Relaxed structures: GaAlAsP

In GaAlAsP, one P atom in 12 (site 3 of 4) was replaced by Si or Sb. All runs used one cell of 48 atoms, in which the atoms and the lattice relaxed.

GaAlAsP (Pm), relaxed in PBEsol:
{"group": "Pm", "cell": {"a": 6.45, "b": 11.773, "c": 6.785, "beta": 90.01}, "sites": [["Al", "1a", 0.4931, 0, 0.67], ["Al", "1b", 0.5044, 0.5, 0.1637], ["Al", "2c", 0.4926, 0.1741, 0.1721], ["Al", "2c", 0.5052, 0.3407, 0.6618], ["As", "1a", 0.3729, 0, 0.3309], ["As", "1a", 0.8719, 0, 0.6686], ["As", "2c", 0.3736, 0.1727, 0.8314], ["As", "2c", 0.8726, 0.1725, 0.1683], ["Ga", "1a", 0.9956, 0, 0.33], ["Ga", "1b", 0.0054, 0.5, 0.8364], ["Ga", "2c", 0.006, 0.3404, 0.3382], ["Ga", "2c", 0.9952, 0.174, 0.828], ["P", "1b", 0.3759, 0.5, 0.8353], ["P", "1b", 0.8768, 0.5, 0.1651], ["P", "2c", 0.3749, 0.3394, 0.3353], ["P", "2c", 0.8759, 0.3393, 0.6648]]}

Si substituting for P (site 3 of 4) in GaAlAsP (Pm), 1 in 12, relaxed in PBEsol:
48
Lattice="-6.4565 6.7836 -0.0009 -6.4673 -6.7939 -0.0005 -6.4606 -0.0054 11.7902" pbc="T T T"
Si -5.643 -4.517 0.069
P -8.912 -2.266 0.07
Ga -6.528 -2.305 0.092
P -2.381 -2.264 0.072
Al -9.676 2.299 0.095
P -5.649 2.275 0.068
Al -3.251 2.29 0.088
Ga -6.465 4.516 0.086
Ga -6.517 -5.678 1.949
P -12.131 -1.131 1.992
Al -9.729 -1.107 1.97
P -5.67 -1.117 1.96
Al -3.268 -1.12 1.96
P -8.854 1.109 1.973
Ga -6.476 1.111 1.976
P -2.446 1.106 1.98
Al -9.732 -4.501 3.847
Ga -6.497 -2.311 3.835
Al -9.736 2.281 3.833
Ga -6.506 4.479 3.849
P -8.881 -2.285 3.855
P -12.13 2.249 3.869
P -5.653 2.275 3.867
P -8.888 4.499 3.858
As -8.882 -5.656 5.828
As -12.106 -1.155 5.828
Al -9.648 -1.182 5.801
As -5.646 -1.154 5.823
As -8.878 1.134 5.818
Ga -12.896 1.16 5.813
Ga -6.435 1.161 5.793
Al -9.644 5.606 5.806
As -12.114 -4.567 7.841
Al -9.664 -4.57 7.865
Ga -12.89 -2.251 7.866
As -8.884 -2.262 7.859
Ga -6.447 -2.245 7.856
As -12.091 2.243 7.854
Al -9.647 2.228 7.855
As -8.863 4.533 7.861
Ga -12.91 -5.605 9.918
Al -16.114 -1.171 9.909
As -12.11 -1.151 9.903
Al -9.654 -1.187 9.92
As -15.307 1.133 9.892
As -8.89 1.125 9.88
Ga -12.874 1.17 9.904
As -12.101 5.644 9.867

Sb substituting for P (site 3 of 4) in GaAlAsP (Pm), 1 in 12, relaxed in PBEsol:
48
Lattice="-6.4826 6.8204 0.0004 -6.4807 -6.8185 -0.0007 -6.4815 0.0019 11.8269" pbc="T T T"
Sb -5.654 -4.532 0.056
P -8.974 -2.245 0.072
P -2.367 -2.244 0.075
Ga -6.606 -2.134 0.085
Al -9.524 2.316 0.09
P -5.661 2.296 0.07
Al -3.255 2.31 0.091
Ga -6.473 4.544 0.087
P -12.166 -1.152 2.024
Al -9.761 -1.095 1.994
P -5.686 -1.098 1.992
Al -3.28 -1.132 1.977
P -8.86 1.118 2.006
Ga -6.471 1.137 1.999
P -2.485 1.111 2.001
Ga -13.071 1.036 2.112
Al -9.763 -4.508 3.88
P -8.913 -2.287 3.873
Ga -6.527 -2.313 3.858
P -12.17 2.277 3.917
Al -9.765 2.301 3.859
P -5.669 2.297 3.888
P -8.926 4.526 3.88
Ga -6.536 4.491 3.886
Al -9.686 -1.175 5.823
As -5.663 -1.152 5.837
As -8.906 1.142 5.837
Ga -6.458 1.162 5.796
Al -9.686 5.643 5.83
As -8.906 -5.678 5.851
As -12.146 -1.151 5.851
Ga -12.94 1.162 5.852
As -12.138 -4.561 7.824
Al -9.684 -4.572 7.884
Ga -12.943 -2.252 7.886
As -8.912 -2.261 7.879
Ga -6.47 -2.274 7.855
As -12.126 2.27 7.863
Al -9.687 2.256 7.864
As -8.901 4.562 7.886
Ga -6.525 1.088 9.774
Al -9.684 -1.188 9.943
Al -16.169 -1.147 9.925
As -12.138 -1.119 9.908
As -15.324 1.147 9.898
As -8.956 1.139 9.902
Ga -12.882 1.198 9.915
As -12.141 5.64 9.874
